Relaxed structures: Na2O

In Na2O, a fraction x of the O atoms was replaced by S. Every composition used one cell of 12 atoms with 4 of these sites, and the atoms and the lattice relaxed.

Na2O (Fm-3m), relaxed in r2SCAN+rVV10 (VASP):
{"group": "Fm-3m", "cell": {"a": 5.47}, "sites": [["Na", "8c", 0.25, 0.25, 0.25], ["O", "4a", 0, 0, 0]]}

Na8SO3 (Pm-3m), relaxed in PBE (VASP):
{"group": "Pm-3m", "cell": {"a": 5.865}, "sites": [["Na", "8g", 0.2621, 0.2621, 0.2621], ["O", "3c", 0, 0.5, 0.5], ["S", "1a", 0, 0, 0]]}

Na8SO3 (Pm-3m), relaxed in r2SCAN+rVV10 (VASP):
{"group": "Pm-3m", "cell": {"a": 5.75}, "sites": [["Na", "8g", 0.2623, 0.2623, 0.2623], ["O", "3c", 0, 0.5, 0.5], ["S", "1a", 0, 0, 0]]}

Na8S3O (Pm-3m), relaxed in PBEsol (Quantum ESPRESSO):
{"group": "Pm-3m", "cell": {"a": 6.284}, "sites": [["Na", "8g", 0.2632, 0.2632, 0.2632], ["O", "1b", 0.5, 0.5, 0.5], ["S", "3d", 0, 0, 0.5]]}

Na8S3O (Pm-3m), relaxed in PBE (VASP):
{"group": "Pm-3m", "cell": {"a": 6.346}, "sites": [["Na", "8g", 0.2627, 0.2627, 0.2627], ["O", "1b", 0.5, 0.5, 0.5], ["S", "3d", 0, 0, 0.5]]}

Na8S3O (Pm-3m), relaxed in r2SCAN+rVV10 (VASP):
{"group": "Pm-3m", "cell": {"a": 6.234}, "sites": [["Na", "8g", 0.2639, 0.2639, 0.2639], ["O", "1b", 0.5, 0.5, 0.5], ["S", "3d", 0, 0, 0.5]]}

Na2S (Fm-3m), relaxed in r2SCAN+rVV10 (VASP):
{"group": "Fm-3m", "cell": {"a": 6.492}, "sites": [["Na", "8c", 0.25, 0.25, 0.25], ["S", "4a", 0, 0, 0]]}
